Relaxed structures: HgS

Biaxial strain was applied to HgS in the (10-10) plane. Positive strain is tensile. The atoms and the rest of the lattice relaxed, so that the only stress is the imposed one.

HgS (P63mc), -0.5% biaxial strain in the (10-10) plane, relaxed in PBEsol (VASP):
{"group": "Cmc2_1", "cell": {"a": 4.144, "b": 7.258, "c": 13.529}, "sites": [["Hg", "4a", 0, 0.0009, 0.9995], ["Hg", "4a", 0, 0.3316, 0.2494], ["S", "4a", 0, 0.0002, 0.188], ["S", "4a", 0, 0.3305, 0.4382]]}

HgS (P63mc), -1% biaxial strain in the (10-10) plane, relaxed in PBEsol (VASP):
{"group": "Cmc2_1", "cell": {"a": 4.123, "b": 7.3, "c": 13.461}, "sites": [["Hg", "4a", 0, 0.0017, 0.9991], ["Hg", "4a", 0, 0.33, 0.249], ["S", "4a", 0, 0.0004, 0.1884], ["S", "4a", 0, 0.3279, 0.4385]]}

HgS (P63mc), -1.5% biaxial strain in the (10-10) plane, relaxed in PBEsol (VASP):
{"group": "Cmc2_1", "cell": {"a": 4.103, "b": 7.343, "c": 13.393}, "sites": [["Hg", "4a", 0, 0.0039, 0.9987], ["Hg", "4a", 0, 0.3277, 0.2486], ["S", "4a", 0, 0, 0.1888], ["S", "4a", 0, 0.324, 0.4389]]}

HgS (P63mc), -1.5% biaxial strain in the (10-10) plane, other dimensions held, relaxed in PBEsol (VASP):
{"group": "Cmc2_1", "cell": {"a": 4.103, "b": 7.214, "c": 13.393}, "sites": [["Hg", "4a", 0, 0.0007, 0.9993], ["Hg", "4a", 0, 0.3311, 0.2492], ["S", "4a", 0, 0.0004, 0.1881], ["S", "4a", 0, 0.3298, 0.4383]]}
